Relaxed structures: ZrMo2

In ZrMo2, one Zr atom in 8 was replaced by Ti, Hf or W. All runs used one cell of 24 atoms, in which the atoms and the lattice relaxed.

ZrMo2 (Fd-3m), relaxed in PBE (Quantum ESPRESSO):
{"group": "Fd-3m", "origin": 2, "cell": {"a": 7.611}, "sites": [["Mo", "16c", 0, 0, 0], ["Zr", "8b", 0.125, 0.125, 0.625]]}

Ti substituting for Zr in ZrMo2 (Fd-3m), 1 in 8, relaxed in PBE (Quantum ESPRESSO):
{"group": "P-43m", "cell": {"a": 7.587}, "sites": [["Mo", "4e", 0.1255, 0.1255, 0.8745], ["Mo", "12i", 0.1267, 0.376, 0.624], ["Ti", "1b", 0.5, 0.5, 0.5], ["Zr", "3d", 0, 0, 0.5], ["Zr", "4e", 0.2514, 0.2514, 0.2514]]}

Hf substituting for Zr in ZrMo2 (Fd-3m), 1 in 8, relaxed in PBE (Quantum ESPRESSO):
{"group": "P-43m", "cell": {"a": 7.606}, "sites": [["Hf", "1b", 0.5, 0.5, 0.5], ["Mo", "4e", 0.1252, 0.1252, 0.8748], ["Mo", "12i", 0.1255, 0.3754, 0.6246], ["Zr", "3d", 0, 0, 0.5], ["Zr", "4e", 0.2501, 0.2501, 0.2501]]}

W substituting for Zr in ZrMo2 (Fd-3m), 1 in 8, relaxed in PBE (Quantum ESPRESSO):
{"group": "P-43m", "cell": {"a": 7.578}, "sites": [["Mo", "4e", 0.1263, 0.1263, 0.8737], ["Mo", "12i", 0.1277, 0.3768, 0.6232], ["W", "1b", 0.5, 0.5, 0.5], ["Zr", "3d", 0, 0, 0.5], ["Zr", "4e", 0.2508, 0.2508, 0.2508]]}
